Relaxed structures: Ti3Sn

In Ti3Sn, every Sn atom was replaced by Ga or In. Each began in the structure of Ti3Sn, and the atoms and the lattice relaxed within its symmetry.

Ti3Sn (P63/mmc), relaxed in TPSS (VASP):
{"group": "P6_3/mmc", "cell": {"a": 5.867, "c": 4.726}, "sites": [["Sn", "2c", "1/3", "2/3", 0.25], ["Ti", "6h", 0.164, 0.328, 0.75]]}

Ti3Sn (P63/mmc), relaxed in LDA (SIESTA):
{"group": "P6_3/mmc", "cell": {"a": 5.795, "c": 4.665}, "sites": [["Sn", "2c", "1/3", "2/3", 0.25], ["Ti", "6h", 0.1632, 0.3263, 0.75]]}

Ti3Ga (P63/mmc), relaxed in PBEsol (GPAW):
{"group": "P6_3/mmc", "cell": {"a": 5.632, "c": 4.595}, "sites": [["Ga", "2c", "1/3", "2/3", 0.25], ["Ti", "6h", 0.1699, 0.3398, 0.75]]}

Ti3Ga (P63/mmc), relaxed in TPSS (VASP):
{"group": "P6_3/mmc", "cell": {"a": 5.649, "c": 4.604}, "sites": [["Ga", "2c", "1/3", "2/3", 0.25], ["Ti", "6h", 0.1699, 0.3398, 0.75]]}

Ti3In (P63/mmc), relaxed in LDA (SIESTA):
{"group": "P6_3/mmc", "cell": {"a": 5.782, "c": 4.698}, "sites": [["In", "2c", "1/3", "2/3", 0.25], ["Ti", "6h", 0.1641, 0.3282, 0.75]]}

Ti3Ga (P63/mmc), held on the lattice of Ti3Sn, relaxed in r2SCAN (VASP):
{"group": "P6_3/mmc", "cell": {"a": 5.891, "c": 4.753}, "sites": [["Ga", "2c", "1/3", "2/3", 0.25], ["Ti", "6h", 0.1708, 0.3416, 0.75]]}

Ti3Ga (P63/mmc), held on the lattice of Ti3Sn, relaxed in LDA (SIESTA):
{"group": "P6_3/mmc", "cell": {"a": 5.796, "c": 4.665}, "sites": [["Ga", "2c", "1/3", "2/3", 0.25], ["Ti", "6h", 0.1699, 0.3397, 0.75]]}
